Relaxed structures: Rb3KCu2P2

One point defect at a time was put into Rb3KCu2P2: P vacancy (8-fold site); Rb vacancy (site 2 of 3); Rb vacancy (site 3 of 3). The perfect cell has 32 atoms. Its lattice was held, and the atoms relaxed.

A neutral P vacancy (8-fold site) in Rb3KCu2P2 (Pm), 32-atom cell, spin-polarized, relaxed in r2SCAN:
31
Lattice="-4.2983 -5.9057 -6.1483 4.2983 -5.9057 6.1483 -8.1597 0 6.2658" pbc="T T T"
Cu -3.008 -7.102 -0.867
Cu -3.008 -4.709 -0.867
Rb -0.055 -5.906 -0.023
P -2.095 -8.874 0.177
Rb -6.271 -5.906 0.224
P -2.095 -2.937 0.177
K 1.169 -8.715 1.735
K 1.169 -3.097 1.735
K -4.996 -8.841 1.954
K -4.996 -2.97 1.954
Rb -9.181 -5.906 2.222
Rb -2.737 -5.906 2.229
P 0.483 -5.906 3.486
P -5.821 -5.906 3.738
Rb -7.787 -8.836 3.93
Rb -7.787 -2.975 3.93
Rb -1.454 -8.962 3.991
Rb -1.454 -2.85 3.991
Cu 1.389 -7.336 4.924
Cu 1.389 -4.475 4.924
Cu -4.797 -10.362 5.027
Cu -4.797 -1.45 5.027
Cu -4.862 -7.399 5.086
Cu -4.862 -4.413 5.086
Rb -1.812 -5.906 6.15
P -3.963 -8.887 6.476
P -3.963 -2.924 6.476
Rb 1.655 -5.906 8.097
Rb -4.589 -5.906 8.188
P -1.361 -5.906 9.716
Rb -3.827 -5.906 12.099

A neutral P vacancy (8-fold site) in Rb3KCu2P2 (Pm), 32-atom cell, spin-polarized, relaxed in PBEsol (doubtful):
31
Lattice="-4.2656 -5.8309 -6.0865 4.2656 -5.8309 6.0865 -8.0752 0 6.187" pbc="T T T"
Cu -2.89 -7.034 -1.046
Cu -2.89 -4.628 -1.046
Rb -6.097 -5.831 0.09
P -2.112 -8.731 0.196
P -2.112 -2.931 0.196
K 1.194 -8.64 1.801
K 1.194 -3.022 1.801
K -4.998 -8.734 1.94
K -4.998 -2.928 1.94
Rb -8.94 -5.831 2.13
Rb -2.705 -5.831 2.084
P 0.441 -5.831 3.442
P -5.724 -5.831 3.628
Rb -7.727 -8.73 3.924
Rb -1.527 -8.743 3.915
Rb -7.727 -2.932 3.924
Rb -1.527 -2.918 3.915
Cu 1.367 -7.233 4.893
Cu 1.367 -4.429 4.893
Cu -4.763 -10.226 5.001
Cu -4.791 -7.295 5.019
Cu -4.791 -4.367 5.019
Cu -4.763 -1.435 5.001
Rb -1.812 -5.831 6.106
Rb -8.048 -5.831 6.156
P -3.907 -8.762 6.437
P -3.907 -2.9 6.437
Rb 1.556 -5.831 8.042
Rb -4.551 -5.831 8.14
P -1.408 -5.831 9.653
Rb -3.763 -5.831 12.105

A neutral Rb vacancy (site 2 of 3) in Rb3KCu2P2 (Pm), 32-atom cell, spin-polarized, relaxed in r2SCAN:
31
Lattice="-4.2983 -5.9057 -6.1483 4.2983 -5.9057 6.1483 -8.1597 0 6.2658" pbc="T T T"
Rb -6.902 -5.906 -4.1
P -3.833 -5.906 -2.344
Cu -2.922 -7.41 -1.02
Cu -2.922 -4.401 -1.02
Rb -12.216 -5.906 0.016
P -1.97 -8.91 0.3
Rb -6.751 -5.906 0.336
P -1.97 -2.901 0.3
K 1.253 -9.053 1.894
K -5.032 -8.856 1.898
K -5.032 -2.955 1.898
K 1.253 -2.758 1.894
Rb -2.68 -5.906 2.033
P -5.718 -5.906 3.555
P 0.509 -5.906 3.612
Rb -7.987 -8.49 3.759
Rb -7.987 -3.321 3.759
Rb -1.544 -8.894 3.963
Rb -1.544 -2.917 3.963
Cu -4.919 -10.239 4.973
Cu 1.447 -7.353 5.013
Cu -4.857 -7.336 4.986
Cu -4.857 -4.476 4.986
Cu 1.447 -4.458 5.013
Cu -4.919 -1.572 4.973
Rb -1.881 -5.906 6.166
Rb -7.986 -5.906 6.306
P -4.044 -8.787 6.411
P -4.044 -3.025 6.411
Rb -4.589 -5.906 8.33
P -1.367 -5.906 9.734

A neutral Rb vacancy (site 2 of 3) in Rb3KCu2P2 (Pm), 32-atom cell, spin-polarized, relaxed in PBEsol:
31
Lattice="-4.2656 -5.8309 -6.0865 4.2656 -5.8309 6.0865 -8.0752 0 6.187" pbc="T T T"
Rb -6.853 -5.831 -4.064
P -3.841 -5.831 -2.342
Cu -2.892 -7.302 -1.017
Cu -2.892 -4.36 -1.017
Rb -12.134 -5.831 -0.037
P -1.932 -8.785 0.309
Rb -6.695 -5.831 0.326
P -1.932 -2.877 0.309
K 1.259 -8.963 1.862
K -4.967 -8.741 1.86
K -4.967 -2.921 1.86
K 1.259 -2.699 1.862
Rb -2.665 -5.831 2.022
P -5.683 -5.831 3.498
P 0.496 -5.831 3.575
Rb -7.905 -8.368 3.709
Rb -7.905 -3.293 3.709
Rb -1.52 -8.788 3.919
Rb -1.52 -2.874 3.919
Cu -4.869 -10.103 4.915
Cu -4.804 -7.239 4.93
Cu -4.804 -4.423 4.93
Cu -4.869 -1.559 4.915
Cu 1.437 -7.275 4.962
Cu 1.437 -4.387 4.962
Rb -1.857 -5.831 6.097
Rb -7.904 -5.831 6.249
P -3.972 -8.672 6.352
P -3.972 -2.99 6.352
Rb -4.546 -5.831 8.238
P -1.357 -5.831 9.619

A neutral Rb vacancy (site 3 of 3) in Rb3KCu2P2 (Pm), 32-atom cell, spin-polarized, relaxed in r2SCAN:
31
Lattice="-4.2983 -5.9057 -6.1483 4.2983 -5.9057 6.1483 -8.1597 0 6.2658" pbc="T T T"
P -3.833 -6.005 -2.684
Cu -3.055 -4.499 -1.265
Cu -2.919 -7.404 -1.212
Rb -6.071 -5.858 0.05
P -2.089 -8.859 0.242
P -2.449 -2.953 0.18
K 1.175 -8.859 1.79
Rb -2.677 -5.88 1.933
K 1.33 -2.953 1.926
K -5.073 -8.859 1.956
Rb -8.83 -5.707 2.248
K -5.629 -2.953 2.428
P 0.465 -5.807 3.465
P -5.599 -5.95 3.702
Rb -1.689 -2.953 3.841
Rb -1.611 -8.859 3.883
Rb -7.772 -8.859 4.062
Cu 1.244 -7.312 4.883
Cu 1.38 -4.407 4.936
Cu -4.773 -10.31 5.108
Cu -4.773 -7.407 5.108
Cu -4.774 -4.476 5.16
Cu -4.774 -1.429 5.16
Rb -8.088 -5.508 6.029
Rb -8.088 -0.397 6.029
Rb -1.773 -5.954 6.199
P -3.911 -8.859 6.512
P -3.939 -2.953 6.549
Rb 1.622 -5.931 8.081
Rb -4.532 -6.104 8.397
P -1.301 -5.862 9.85

A neutral Rb vacancy (site 3 of 3) in Rb3KCu2P2 (Pm), 32-atom cell, spin-polarized, relaxed in PBEsol:
31
Lattice="-4.2656 -5.8309 -6.0865 4.2656 -5.8309 6.0865 -8.0752 0 6.187" pbc="T T T"
P -3.819 -5.921 -2.673
Cu -2.892 -7.298 -1.199
Cu -3.025 -4.438 -1.247
Rb -6.014 -5.781 0.036
P -2.058 -8.746 0.246
P -2.422 -2.915 0.215
K 1.16 -8.746 1.749
K -5.013 -8.746 1.915
Rb -2.66 -5.804 1.919
Rb -8.754 -5.623 2.213
K -5.551 -2.915 2.387
P 0.447 -5.741 3.413
P -5.569 -5.88 3.639
Rb -1.588 -8.746 3.84
Rb -1.655 -2.915 3.802
Rb -7.695 -8.746 4.008
Cu 1.24 -7.224 4.839
Cu 1.373 -4.364 4.887
Cu -4.72 -10.175 5.043
Cu -4.72 -7.318 5.043
Cu -4.723 -4.431 5.098
Cu -4.723 -1.4 5.098
Rb -8.008 -5.423 5.949
Rb -8.008 -0.408 5.949
Rb -1.749 -5.881 6.123
P -3.837 -8.746 6.447
P -3.877 -2.915 6.475
Rb 1.605 -5.857 8.005
K -6.728 -2.915 8.107
Rb -4.489 -6.039 8.299
P -1.303 -5.782 9.726
